Relaxed structures: CaPd2Sn

A uniaxial stress strained CaPd2Sn along [1-100]. Positive strain is tensile. Indices refer to the conventional cell of the ordered crystal (R-3m). The atoms and the rest of the lattice relaxed, so that the only stress is the imposed one.

CaPd2Sn (R-3m), +1.5% uniaxial strain along [1-100], relaxed in r2SCAN:
{"group": "C2/m", "cell": {"a": 8.083, "b": 4.565, "c": 5.365, "beta": 120.02}, "sites": [["Ca", "2a", 0, 0, 0], ["Pd", "4i", 0.2066, 0, 0.619], ["Sn", "2d", 0, 0.5, 0.5]]}

CaPd2Sn (R-3m), +1.5% uniaxial strain along [1-100], relaxed in PBEsol:
{"group": "C2/m", "cell": {"a": 8.037, "b": 4.537, "c": 5.217, "beta": 120.6}, "sites": [["Ca", "2a", 0, 0, 0], ["Pd", "4i", 0.2114, 0, 0.6335], ["Sn", "2d", 0, 0.5, 0.5]]}

CaPd2Sn (R-3m), +1.5% uniaxial strain along [1-100], relaxed in HSE06:
{"group": "C2/m", "cell": {"a": 8.097, "b": 4.573, "c": 5.37, "beta": 120.03}, "sites": [["Ca", "2a", 0, 0, 0], ["Pd", "4i", 0.2069, 0, 0.6207], ["Sn", "2d", 0, 0.5, 0.5]]}

CaPd2Sn (R-3m), +3% uniaxial strain along [1-100], relaxed in r2SCAN:
{"group": "C2/m", "cell": {"a": 8.203, "b": 4.531, "c": 5.358, "beta": 120.46}, "sites": [["Ca", "2a", 0, 0, 0], ["Pd", "4i", 0.2074, 0, 0.6209], ["Sn", "2d", 0, 0.5, 0.5]]}

CaPd2Sn (R-3m), +3% uniaxial strain along [1-100], relaxed in PBEsol:
{"group": "C2/m", "cell": {"a": 8.156, "b": 4.504, "c": 5.203, "beta": 120.95}, "sites": [["Ca", "2a", 0, 0, 0], ["Pd", "4i", 0.2123, 0, 0.6358], ["Sn", "2d", 0, 0.5, 0.5]]}

CaPd2Sn (R-3m), +3% uniaxial strain along [1-100], relaxed in HSE06:
{"group": "C2/m", "cell": {"a": 8.217, "b": 4.542, "c": 5.372, "beta": 120.49}, "sites": [["Ca", "2a", 0, 0, 0], ["Pd", "4i", 0.2069, 0, 0.6211], ["Sn", "2d", 0, 0.5, 0.5]]}

CaPd2Sn (R-3m), +4.5% uniaxial strain along [1-100], relaxed in r2SCAN:
{"group": "C2/m", "cell": {"a": 8.322, "b": 4.497, "c": 5.358, "beta": 120.89}, "sites": [["Ca", "2a", 0, 0, 0], ["Pd", "4i", 0.2081, 0, 0.6226], ["Sn", "2d", 0, 0.5, 0.5]]}

CaPd2Sn (R-3m), +4.5% uniaxial strain along [1-100], relaxed in PBEsol:
{"group": "C2/m", "cell": {"a": 8.275, "b": 4.473, "c": 5.174, "beta": 121.37}, "sites": [["Ca", "2a", 0, 0, 0], ["Pd", "4i", 0.2139, 0, 0.6406], ["Sn", "2d", 0, 0.5, 0.5]]}

CaPd2Sn (R-3m), +4.5% uniaxial strain along [1-100], relaxed in HSE06:
{"group": "C2/m", "cell": {"a": 8.336, "b": 4.51, "c": 5.367, "beta": 121.02}, "sites": [["Ca", "2a", 0, 0, 0], ["Pd", "4i", 0.2077, 0, 0.6235], ["Sn", "2d", 0, 0.5, 0.5]]}

CaPd2Sn (R-3m), +4.5% uniaxial strain along [1-100], other dimensions held, relaxed in r2SCAN:
{"group": "C2/m", "cell": {"a": 8.322, "b": 4.598, "c": 5.43, "beta": 120.73}, "sites": [["Ca", "2a", 0, 0, 0], ["Pd", "4i", 0.2038, 0, 0.6107], ["Sn", "2d", 0, 0.5, 0.5]]}

CaPd2Sn (R-3m), +4.5% uniaxial strain along [1-100], other dimensions held, relaxed in PBEsol:
{"group": "C2/m", "cell": {"a": 8.275, "b": 4.572, "c": 5.292, "beta": 121.41}, "sites": [["Ca", "2a", 0, 0, 0], ["Pd", "4i", 0.2085, 0, 0.6242], ["Sn", "2d", 0, 0.5, 0.5]]}

CaPd2Sn (R-3m), +4.5% uniaxial strain along [1-100], other dimensions held, relaxed in HSE06:
{"group": "C2/m", "cell": {"a": 8.337, "b": 4.606, "c": 5.43, "beta": 120.78}, "sites": [["Ca", "2a", 0, 0, 0], ["Pd", "4i", 0.204, 0, 0.6131], ["Sn", "2d", 0, 0.5, 0.5]]}
